Relaxed structures: Al

Films of Al with (001) faces were cut to different thicknesses. Each has the bulk's composition, and bare surfaces. The in-plane lattice was held at the bulk's, and all atoms relaxed.

The (001) surface of Al (Fm-3m), 4.0 Å film, relaxed in PBEsol (VASP):
2
Lattice="2.8384 0 0 0 2.8384 0 0 0 15.0077" pbc="T T F"
Al 1.419 1.419 6.464
Al 0 0 8.544

The (001) surface of Al (Fm-3m), 6.0 Å film, relaxed in PBEsol (VASP):
3
Lattice="2.8384 0 0 0 2.8384 0 0 0 17.0153" pbc="T T F"
Al 1.419 1.419 6.427
Al 0 0 8.508
Al 1.419 1.419 10.588

The (001) surface of Al (Fm-3m), 8.0 Å film, relaxed in PBEsol (VASP):
4
Lattice="2.8384 0 0 0 2.8384 0 0 0 19.023" pbc="T T F"
Al 1.419 1.419 6.41
Al 0 0 8.465
Al 1.419 1.419 10.558
Al 0 0 12.613

The (001) surface of Al (Fm-3m), 10.0 Å film, relaxed in PBEsol (VASP):
5
Lattice="2.8384 0 0 0 2.8384 0 0 0 21.0306" pbc="T T F"
Al 1.419 1.419 6.414
Al 0 0 8.457
Al 1.419 1.419 10.515
Al 0 0 12.574
Al 1.419 1.419 14.617
